Relaxed structures: Pt4Pd

Biaxial strain was applied to Pt4Pd in the (001) plane. Positive strain is tensile. Indices refer to the conventional cell of the ordered crystal (C2/m). On the cubic axes of the simpler crystal in which Pd and Pt aren't told apart, (001) is of the type {311}. The atoms and the rest of the lattice relaxed, so that the only stress is the imposed one.

Pt4Pd (C2/m), -1% biaxial strain in the (001) plane, relaxed in PBEsol:
{"group": "C2/m", "cell": {"a": 9.078, "b": 2.736, "c": 6.805, "beta": 118.74}, "sites": [["Pd", "2c", 0, 0, 0.5], ["Pt", "4i", 0.1012, 0.5, 0.902], ["Pt", "4i", 0.1999, 0, 0.3021]]}

Pt4Pd (C2/m), -0.5% biaxial strain in the (001) plane, relaxed in PBEsol:
{"group": "C2/m", "cell": {"a": 9.124, "b": 2.75, "c": 6.784, "beta": 119.13}, "sites": [["Pd", "2c", 0, 0, 0.5], ["Pt", "4i", 0.1012, 0.5, 0.9021], ["Pt", "4i", 0.1999, 0, 0.3021]]}

Pt4Pd (C2/m), +0.5% biaxial strain in the (001) plane, relaxed in PBEsol:
{"group": "C2/m", "cell": {"a": 9.217, "b": 2.777, "c": 6.752, "beta": 119.99}, "sites": [["Pd", "2c", 0, 0, 0.5], ["Pt", "4i", 0.1012, 0.5, 0.9023], ["Pt", "4i", 0.1999, 0, 0.3022]]}

Pt4Pd (C2/m), +1% biaxial strain in the (001) plane, relaxed in PBEsol:
{"group": "C2/m", "cell": {"a": 9.262, "b": 2.791, "c": 6.742, "beta": 120.47}, "sites": [["Pd", "2c", 0, 0, 0.5], ["Pt", "4i", 0.1013, 0.5, 0.9024], ["Pt", "4i", 0.1999, 0, 0.3022]]}

Pt4Pd (C2/m), +1% biaxial strain in the (001) plane, other dimensions held, relaxed in PBEsol:
{"group": "C2/m", "cell": {"a": 9.262, "b": 2.791, "c": 6.783, "beta": 119.8}, "sites": [["Pd", "2c", 0, 0, 0.5], ["Pt", "4i", 0.1014, 0.5, 0.9027], ["Pt", "4i", 0.1998, 0, 0.3022]]}
